Orthorhombic AgInGa2 from first principles

This crystal was built from AgInSn2 (Pm; itself made from In by substitution) by replacing Sn by Ga.

We optimised the atoms and lattice with plane-wave r2SCAN in our DFT code, keeping the symmetry. For comparison we relaxed it with PBEsol (our DFT code).

Computing times, on virtual CPUs of a shared Intel Xeon server
Method | k-points | One run
r2SCAN (our DFT code) | 11×9×5 | 85 s on 1 CPU
r2SCAN (GPAW) | 11×9×5 | not given
PBEsol (our DFT code) | 11×9×5 | 57 s on 1 CPU
v2-sregTM (VASP) | 11×9×5 | not given
LAK (VASP) | 11×9×5 | not given
One run is the wall time to compute the 4-atom cell from scratch, at fixed geometry with those k-points, plus any analysis of its bands, orbitals and charges, which differs between methods.

A machine-learned potential finds that this structure, once disturbed, distorts and gains at least 9 meV per atom. The Fermi velocity is from interpolated bands, which at times puts it 10 to 20% too low. The density of states is a broadened average over interpolated bands, and can be 20% or more from the value at the Fermi level itself.

data_AgInGa2
_symmetry_space_group_name_H-M 'Pmm2'
_symmetry_Int_Tables_number 25
_cell_length_a 2.999
_cell_length_b 4.029
_cell_length_c 6.422
_cell_angle_alpha 90
_cell_angle_beta 90
_cell_angle_gamma 90
loop_
_atom_site_label
_atom_site_fract_x
_atom_site_fract_y
_atom_site_fract_z
Ag1 0.5 0.5 0.7735
In1 0 0 0.504
Ga1 0 0 0.0048
Ga2 0.5 0.5 0.2178

Property | Method and value
Formation energy (eV/atom) | r2SCAN gives 0.103, PBEsol gives 0.036
Volume per atom (Å³) | r2SCAN gives 19.40, PBEsol gives 18.96
Bulk modulus (GPa) | PBEsol gives 64
Density of states at E_F (states/eV per atom) | r2SCAN gives 0.39, PBEsol gives 0.42
Shear modulus (GPa) | PBEsol gives 5
Debye temperature from elasticity (K) | PBEsol gives 105
Highest phonon at Γ (cm⁻¹) | PBEsol gives 147
Mean Fermi velocity (10⁵ m/s) | r2SCAN gives 9.5, PBEsol gives 9.0

It has no band gap in r2SCAN. With 14×11×6 k-points in place of 11×9×5, r2SCAN gives a mean Fermi velocity of 11.4 × 10⁵ m/s. The hybrid HSE06 in our DFT code has no result, as it relaxes the crystal to another structure. The machine-learned potential MACE-MPA-0 has no result, as it relaxes the parent to another structure.

At 0 K, PBEsol finds no imaginary vibration at the zone centre. In r2SCAN it is unstable against its elements.